Relaxed structures: MgSc2MoO6

One point defect at a time was put into MgSc2MoO6: Mg-on-Sc antisite (site 1 of 2); Mo vacancy; Sc interstitial. The perfect cell has 40 atoms. Its lattice was held, and the atoms relaxed.

A neutral Mg-on-Sc antisite (site 1 of 2) in MgSc2MoO6 (R3), 40-atom cell, spin-polarized, relaxed in r2SCAN:
{"group": "R3", "cell": {"a": 10.521, "c": 14.088}, "sites": [["Mg", "3a", 0, 0, 0.0002], ["Mg", "3a", 0, 0, 0.2121], ["Mg", "9b", 0.0019, 0.4995, 0.9968], ["Mo", "3a", 0, 0, 0.5036], ["Mo", "9b", 0.166, 0.8275, 0.8381], ["O", "9b", 0.0162, 0.6808, 0.9359], ["O", "9b", 0.0189, 0.3414, 0.4353], ["O", "9b", 0.0189, 0.8416, 0.4365], ["O", "9b", 0.0236, 0.1858, 0.9342], ["O", "9b", 0.1484, 0.004, 0.6018], ["O", "9b", 0.1576, 0.6723, 0.4395], ["O", "9b", 0.16, 0.1486, 0.1045], ["O", "9b", 0.1636, 0.4774, 0.934], ["Sc", "3a", 0, 0, 0.712], ["Sc", "9b", 0, 0.4981, 0.2089], ["Sc", "9b", 0.1662, 0.3357, 0.0441]]}

A neutral Mg-on-Sc antisite (site 1 of 2) in MgSc2MoO6 (R3), 40-atom cell, spin-polarized, relaxed in PBEsol:
{"group": "R3", "cell": {"a": 10.471, "c": 14.065}, "sites": [["Mg", "3a", 0, 0, 0.0011], ["Mg", "3a", 0, 0, 0.2097], ["Mg", "9b", 0.0029, 0.5005, 0.9969], ["Mo", "3a", 0, 0, 0.5058], ["Mo", "9b", 0.1678, 0.8311, 0.8396], ["O", "9b", 0.018, 0.3432, 0.4365], ["O", "9b", 0.0187, 0.6828, 0.9347], ["O", "9b", 0.0188, 0.842, 0.4369], ["O", "9b", 0.0216, 0.1843, 0.9346], ["O", "9b", 0.1504, 0.004, 0.6015], ["O", "9b", 0.1565, 0.672, 0.4385], ["O", "9b", 0.1608, 0.1497, 0.1042], ["O", "9b", 0.164, 0.4774, 0.9334], ["Sc", "3a", 0, 0, 0.7104], ["Sc", "9b", 0.1658, 0.3335, 0.5419], ["Sc", "9b", 0.1668, 0.8327, 0.0443]]}

A neutral Mo vacancy in MgSc2MoO6 (R3), 40-atom cell, spin-polarized, relaxed in r2SCAN:
39
Lattice="5.2754 2.977 -4.7173 5.2451 -3.0181 4.725 -0.0205 -6.1132 -4.6448" pbc="T T T"
Mo 5.265 0.03 -6.95
Sc 5.237 -3.125 -6.38
O 5.957 -1.399 -5.557
O 6.365 -4.603 -5.53
O 3.386 -3.353 -5.543
Mg 5.202 -5.998 -4.703
Mg 7.752 -1.696 -4.736
Mg 2.752 -1.639 -4.742
Sc 5.173 -0.103 -3.986
Sc 2.666 -4.66 -3.95
Sc 7.865 -4.552 -3.947
O 7.247 -2.88 -3.251
O 4.038 -1.466 -3.266
O 4.417 -4.951 -3.236
O 4.273 1.661 -3.186
O 1.594 -6.31 -3.12
O 9.837 -4.643 -3.127
O 1.718 -2.999 -3.07
O 7.077 -0.103 -3.091
O 6.906 -6.19 -3.04
Mo 7.98 1.38 -2.263
Sc 5.246 -5.834 -1.672
Sc 2.847 -1.722 -1.709
Sc 7.607 -1.7 -1.705
O 3.373 -6.32 -0.874
O 8.97 -3.069 -0.898
O 0.78 -1.717 -0.903
O 8.638 0.095 -0.912
O 3.356 0.152 -0.928
O 6.279 -7.615 -0.849
O 6.217 -4.474 -0.695
O 3.531 -3.231 -0.708
O 5.949 -1.527 -0.721
Sc 5.232 -3.069 0.251
O 4.397 -4.69 1.576
O 7.061 -2.964 1.564
O 4.235 -1.52 1.55
Mo 7.752 -1.59 2.457
Mg 5.229 -3.033 4.67

A neutral Mo vacancy in MgSc2MoO6 (R3), 40-atom cell, spin-polarized, relaxed in PBEsol:
39
Lattice="5.2505 2.9628 -4.7098 5.2203 -3.0037 4.7175 -0.0204 -6.0844 -4.6376" pbc="T T T"
Mo 5.241 0.028 -6.932
Sc 5.212 -3.111 -6.373
O 6.336 -4.578 -5.523
O 3.372 -3.34 -5.536
O 5.925 -1.392 -5.55
Mg 5.174 -5.975 -4.688
Mg 7.722 -1.689 -4.722
Mg 2.736 -1.625 -4.727
Sc 5.152 -0.096 -3.98
Sc 2.646 -4.638 -3.944
Sc 7.832 -4.537 -3.941
O 4.031 -1.457 -3.256
O 4.389 -4.918 -3.226
O 7.208 -2.877 -3.241
O 4.252 1.653 -3.178
O 1.586 -6.28 -3.113
O 9.789 -4.622 -3.121
O 1.711 -2.98 -3.073
O 7.048 -0.105 -3.093
O 6.868 -6.163 -3.043
Mo 7.94 1.373 -2.253
Mo 7.696 -7.664 -2.177
Sc 5.219 -5.81 -1.674
Sc 2.831 -1.711 -1.71
Sc 7.575 -1.692 -1.707
O 3.364 -6.298 -0.868
O 8.931 -3.044 -0.892
O 0.784 -1.709 -0.901
O 3.329 0.15 -0.923
O 8.594 0.089 -0.91
O 6.245 -7.573 -0.847
O 6.18 -4.452 -0.702
O 3.518 -3.21 -0.714
O 5.925 -1.526 -0.727
Sc 5.207 -3.055 0.252
O 4.22 -1.509 1.542
O 4.37 -4.666 1.568
O 7.028 -2.957 1.557
Mg 5.204 -3.018 4.664

A neutral Sc interstitial in MgSc2MoO6 (R3), 40-atom cell, spin-polarized, relaxed in r2SCAN:
{"group": "R3", "cell": {"a": 10.521, "c": 14.088}, "sites": [["Mg", "3a", 0, 0, 0.4842], ["Mg", "9b", 0.1686, 0.3386, 0.8338], ["Mo", "3a", 0, 0, 0.0305], ["Mo", "9b", 0.1659, 0.3374, 0.3383], ["O", "9b", 0.0033, 0.3534, 0.6039], ["O", "9b", 0.0051, 0.1551, 0.1101], ["O", "9b", 0.008, 0.8413, 0.9433], ["O", "9b", 0.0183, 0.1842, 0.4334], ["O", "9b", 0.022, 0.6786, 0.4348], ["O", "9b", 0.1579, 0.1465, 0.5905], ["O", "9b", 0.1592, 0.6801, 0.9376], ["O", "9b", 0.1688, 0.0095, 0.7715], ["Sc", "3a", 0, 0, 0.2228], ["Sc", "3a", 0, 0, 0.6766], ["Sc", "3a", 0, 0, 0.858], ["Sc", "9b", 0.0073, 0.5025, 0.208], ["Sc", "9b", 0.1644, 0.8267, 0.0419]]}

A neutral Sc interstitial in MgSc2MoO6 (R3), 40-atom cell, spin-polarized, relaxed in PBEsol:
{"group": "R3", "cell": {"a": 10.471, "c": 14.065}, "sites": [["Mg", "3a", 0, 0, 0.4821], ["Mg", "9b", 0.1685, 0.8304, 0.8349], ["Mo", "3a", 0, 0, 0.0288], ["Mo", "9b", 0.1656, 0.3373, 0.3385], ["O", "9b", 0.0014, 0.35, 0.606], ["O", "9b", 0.0049, 0.1555, 0.1139], ["O", "9b", 0.0098, 0.8396, 0.9399], ["O", "9b", 0.0185, 0.186, 0.4326], ["O", "9b", 0.024, 0.6803, 0.4332], ["O", "9b", 0.1562, 0.6769, 0.9397], ["O", "9b", 0.1611, 0.1463, 0.5893], ["O", "9b", 0.171, 0.0109, 0.7703], ["Sc", "3a", 0, 0, 0.2216], ["Sc", "3a", 0, 0, 0.6763], ["Sc", "3a", 0, 0, 0.8565], ["Sc", "9b", 0.0016, 0.5047, 0.7094], ["Sc", "9b", 0.0069, 0.5029, 0.2082]]}
